Relaxed structures: Pt3SSe5

One point defect at a time was put into a sheet of Pt3SSe5: Pt vacancy (next to 2 S and 4 Se); Pt-on-Se antisite (site 3 of 5). The perfect cell has 27 atoms. Its lattice was held, and the atoms relaxed.

A sheet of Pt3SSe5, relaxed in LDA (GPAW):
27
Lattice="10.9126 0 0 -5.4563 9.4523 0 0 0 15.6228" pbc="T T F"
Se 1.819 1.008 6.485
Se 5.456 1.008 6.485
Se 9.094 1.008 6.485
Se 0 4.235 6.461
Se 3.638 4.235 6.461
Se 7.275 4.235 6.461
S -1.819 7.362 6.657
S 1.819 7.362 6.657
S 5.456 7.362 6.657
Pt -1.819 3.15 7.755
Pt 1.819 3.15 7.755
Pt 5.456 3.15 7.755
Pt -3.638 6.332 7.805
Pt 0 6.332 7.805
Pt 3.638 6.332 7.805
Pt -1.819 9.422 7.817
Pt 1.819 9.422 7.817
Pt 5.456 9.422 7.817
Se 0 2.101 9.063
Se 3.638 2.101 9.063
Se 7.275 2.101 9.063
Se -1.819 5.243 9.069
Se 1.819 5.243 9.069
Se 5.456 5.243 9.069
Se -3.638 8.408 9.157
Se 0 8.408 9.157
Se 3.638 8.408 9.157

A neutral Pt vacancy (next to 2 S and 4 Se) in a sheet of Pt3SSe5, 27-atom cell, relaxed in LDA (GPAW):
26
Lattice="10.9126 0 0 -5.4563 9.4523 0 0 0 15.6228" pbc="T T F"
Se 5.456 0.938 6.383
Se 3.585 4.144 6.443
Se 7.328 4.144 6.443
Se 1.784 0.998 6.485
Se 9.129 0.998 6.485
S -1.994 7.367 6.487
S 1.994 7.367 6.487
S 5.456 7.277 6.638
Se 0 6.089 7.532
Pt 5.456 3.065 7.691
Pt -1.825 9.339 7.727
Pt 1.825 9.339 7.727
Pt 1.795 3.066 7.811
Pt 9.117 3.066 7.811
Pt 3.635 6.254 7.768
Pt 7.278 6.254 7.768
Pt 5.456 9.352 7.806
Se 3.71 1.975 9.036
Se 7.202 1.975 9.036
Se 5.456 5.141 9.038
Se 0 8.294 8.983
Se 0 2.029 9.078
Se -1.8 5.156 9.053
Se 1.8 5.156 9.053
Se -3.623 8.335 9.117
Se 3.623 8.335 9.117

A neutral Pt-on-Se antisite (site 3 of 5) in a sheet of Pt3SSe5, 27-atom cell, relaxed in LDA (GPAW):
27
Lattice="10.9126 0 0 -5.4563 9.4523 0 0 0 15.6228" pbc="T T F"
Pt 1.819 1.016 6.437
Se 5.425 1.017 6.48
Se 9.125 1.017 6.48
Se 0.009 4.208 6.463
Se 3.629 4.208 6.463
Se 7.275 4.234 6.466
S 1.819 7.36 6.642
S -1.836 7.378 6.655
S 5.474 7.378 6.655
Pt -1.816 3.148 7.763
Pt 1.819 3.141 7.784
Pt 5.453 3.148 7.763
Pt -3.638 6.334 7.811
Pt 0.002 6.333 7.797
Pt 3.635 6.333 7.797
Pt -1.829 9.426 7.84
Pt 1.819 9.421 7.802
Pt 5.467 9.426 7.84
Se 0.003 2.097 9.075
Se 3.634 2.097 9.075
Se 7.275 2.095 9.059
Se -1.815 5.245 9.068
Se 5.453 5.245 9.068
Se 1.819 5.252 9.067
Se 0.007 8.407 9.146
Se 3.631 8.407 9.146
Se -3.638 8.413 9.164
